Computed properties of Ta3Ge2Si (P-3m1)

This crystal was modelled from Ta3C2Si (P-3m1; itself made from TaC by substitution) by replacing C by Ge.

Structure relaxed by LDA in the program VASP. Relaxed separately: the machine-learned potential PET-OMAD-S.

Computing times, on virtual CPUs of a shared server
Method | k-points | One run
LDA (VASP) | 12×12×4 | 4.8 min on 1 CPU
PET-OMAD-S | n/a | under 1 s on 1 CPU
One run is the wall time to compute the 6-atom cell from scratch, at fixed geometry with those k-points, plus any analysis of its bands, orbitals and charges, which differs between methods.

The cell's proportions changed by 23% as it relaxed. A machine-learned potential finds that this structure, once disturbed, distorts and gains at least 269 meV per atom. The density of states is a broadened average over interpolated bands, and can be 20% or more from the value at the Fermi level itself.

The crystal is trigonal (P-3m1). Its primitive cell in POSCAR format:
Ta3Ge2Si
1.0
3.6241 0 0
-1.8121 3.1386 0
0 0 8.936
Ge Si Ta
2 1 3
Direct
0.6667 0.3333 0.1699
0.3333 0.6667 0.8301
0 0 0.5
0.6667 0.3333 0.6548
0.3333 0.6667 0.3452
0 0 0

At 0 K, PET-OMAD-S finds it unstable, with imaginary vibration in a supercell of 24 atoms (down to 99i cm⁻¹).

Method | Formation energy (eV/atom) | Volume per atom (Å³) | Bulk modulus (GPa) | Density of states at E_F (states/eV per atom)
LDA | −0.008 | 16.94 | n/a | 0.67
PET-OMAD-S | −0.048 | 17.26 | 156 | n/a

It has no band gap in LDA, and the states at the Fermi level are mainly Ta d.